Relaxed structures: Zr3Se

A uniaxial stress strained Zr3Se along [010]. Positive strain is tensile. The atoms and the rest of the lattice relaxed, so that the only stress is the imposed one.

Zr3Se (Cmcm), +1.5% uniaxial strain along [010], relaxed in r2SCAN:
{"group": "Cmcm", "cell": {"a": 3.686, "b": 10.472, "c": 8.69}, "sites": [["Se", "4c", 0, 0.2307, 0.25], ["Zr", "4c", 0, 0.0554, 0.75], ["Zr", "8f", 0, 0.3629, 0.5423]]}

Zr3Se (Cmcm), +1.5% uniaxial strain along [010], relaxed in PBEsol:
{"group": "Cmcm", "cell": {"a": 3.649, "b": 10.325, "c": 8.58}, "sites": [["Se", "4c", 0, 0.2332, 0.25], ["Zr", "4c", 0, 0.0534, 0.75], ["Zr", "8f", 0, 0.3625, 0.5438]]}

Zr3Se (Cmcm), +1.5% uniaxial strain along [010], relaxed in HSE06:
{"group": "Cmcm", "cell": {"a": 3.685, "b": 10.482, "c": 8.593}, "sites": [["Se", "4c", 0, 0.2314, 0.25], ["Zr", "4c", 0, 0.0558, 0.75], ["Zr", "8f", 0, 0.3623, 0.5427]]}

Zr3Se (Cmcm), +3% uniaxial strain along [010], relaxed in r2SCAN:
{"group": "Cmcm", "cell": {"a": 3.679, "b": 10.627, "c": 8.637}, "sites": [["Se", "4c", 0, 0.2323, 0.25], ["Zr", "4c", 0, 0.0546, 0.75], ["Zr", "8f", 0, 0.3628, 0.5429]]}

Zr3Se (Cmcm), +3% uniaxial strain along [010], relaxed in PBEsol:
{"group": "Cmcm", "cell": {"a": 3.641, "b": 10.477, "c": 8.528}, "sites": [["Se", "4c", 0, 0.2349, 0.25], ["Zr", "4c", 0, 0.0527, 0.75], ["Zr", "8f", 0, 0.3624, 0.5445]]}

Zr3Se (Cmcm), +3% uniaxial strain along [010], relaxed in HSE06:
{"group": "Cmcm", "cell": {"a": 3.678, "b": 10.637, "c": 8.547}, "sites": [["Se", "4c", 0, 0.2328, 0.25], ["Zr", "4c", 0, 0.0553, 0.75], ["Zr", "8f", 0, 0.3622, 0.5432]]}

Zr3Se (Cmcm), +4.5% uniaxial strain along [010], relaxed in r2SCAN:
{"group": "Cmcm", "cell": {"a": 3.669, "b": 10.782, "c": 8.59}, "sites": [["Se", "4c", 0, 0.2342, 0.25], ["Zr", "4c", 0, 0.0541, 0.75], ["Zr", "8f", 0, 0.3627, 0.5437]]}

Zr3Se (Cmcm), +4.5% uniaxial strain along [010], relaxed in PBEsol:
{"group": "Cmcm", "cell": {"a": 3.63, "b": 10.63, "c": 8.48}, "sites": [["Se", "4c", 0, 0.2369, 0.25], ["Zr", "4c", 0, 0.0522, 0.75], ["Zr", "8f", 0, 0.3624, 0.5453]]}

Zr3Se (Cmcm), +4.5% uniaxial strain along [010], relaxed in HSE06:
{"group": "Cmcm", "cell": {"a": 3.668, "b": 10.791, "c": 8.501}, "sites": [["Se", "4c", 0, 0.2346, 0.25], ["Zr", "4c", 0, 0.0553, 0.75], ["Zr", "8f", 0, 0.3622, 0.544]]}

Zr3Se (Cmcm), +4.5% uniaxial strain along [010], other dimensions held, relaxed in r2SCAN:
{"group": "Cmcm", "cell": {"a": 3.691, "b": 10.782, "c": 8.746}, "sites": [["Se", "4c", 0, 0.2318, 0.25], ["Zr", "4c", 0, 0.0557, 0.75], ["Zr", "8f", 0, 0.363, 0.5429]]}

Zr3Se (Cmcm), +4.5% uniaxial strain along [010], other dimensions held, relaxed in PBEsol:
{"group": "Cmcm", "cell": {"a": 3.654, "b": 10.63, "c": 8.638}, "sites": [["Se", "4c", 0, 0.2347, 0.25], ["Zr", "4c", 0, 0.0534, 0.75], ["Zr", "8f", 0, 0.3625, 0.5445]]}

Zr3Se (Cmcm), +4.5% uniaxial strain along [010], other dimensions held, relaxed in HSE06:
{"group": "Cmcm", "cell": {"a": 3.69, "b": 10.791, "c": 8.643}, "sites": [["Se", "4c", 0, 0.2325, 0.25], ["Zr", "4c", 0, 0.0563, 0.75], ["Zr", "8f", 0, 0.3622, 0.5432]]}
